Crystal record: BaSr2TiSn2O9 (P3m1)

BaSr2TiSn2O9 was built from Ba3TiSn2O9 (P-3m1) by replacing 66.7% of the Ba by Sr in an ordered pattern.

The DFT code relaxed the cell in r2SCAN, with the DFT code's soft PAW datasets, plane waves to 500 eV, Gaussian smearing of 0.02 eV. A copy was also relaxed with the hybrid HSE06 and PBEsol.

Computing times, on virtual CPUs of a shared AMD EPYC server
Method | k-points | One run
r2SCAN | 5×5×4 | 68 s on 1 CPU
PBEsol | 5×5×4 | 40 s on 1 CPU
RS-DDH | 3×3×2 | 74 s on 1 CPU
HSE06 | 3×3×3 | 82 s on 1 CPU
One run is the wall time to compute the 15-atom cell from scratch, at fixed geometry with those k-points, plus any analysis of its bands, orbitals and charges, which differs between methods. One run of RS-DDH leaves out the run for its permittivity. Semilocal runs correct the energies, forces and stresses of HSE06 for a coarse k-mesh, and a single run's time leaves them out.

A static permittivity above about 25 can be sensitive to the pseudopotentials for Ba and Ti. Programs then differ by 10 to 40%, and two that agree can share an error. The HSE06 k-mesh is coarse, which can put its gap about 0.05 eV off.

The crystal is trigonal (P3m1). Its primitive cell in fractional coordinates:
a, b, c = 5.71, 5.71, 6.982 Å; α, β, γ = 90°, 90°, 120°
O 0.5022 0.0044 0.9954
O 0.9956 0.4978 0.9954
O 0.5022 0.4978 0.9954
O 0.1612 0.8388 0.6654
O 0.837 0.163 0.3396
O 0.1612 0.3224 0.6654
O 0.837 0.6741 0.3396
O 0.6776 0.8388 0.6654
O 0.3259 0.163 0.3396
Ti 0 0 0.501
Sn 0.3333 0.6667 0.829
Sn 0.6667 0.3333 0.1712
Sr 0 0 0.9933
Sr 0.6667 0.3333 0.6692
Ba 0.3333 0.6667 0.3349

At 0 K, r2SCAN finds it unstable, with imaginary vibration at the zone centre (down to 74i cm⁻¹).

Property | r2SCAN | HSE06 | PBEsol
Band gap (eV) | 3.50 | 4.73 | 2.96
Formation energy (eV/atom) | −2.782 | −2.582 | −2.606
Volume per atom (Å³) | 13.14 | 13.05 | 13.05
Mean static permittivity | 38.8 | n/a | 56.6
Bulk modulus (GPa) | n/a | 173 | 164
Harmonic-mean electron mass (m_e) | 1.093 | 0.532 | 0.414

In r2SCAN the gap is indirect; the valence edge is mainly O p.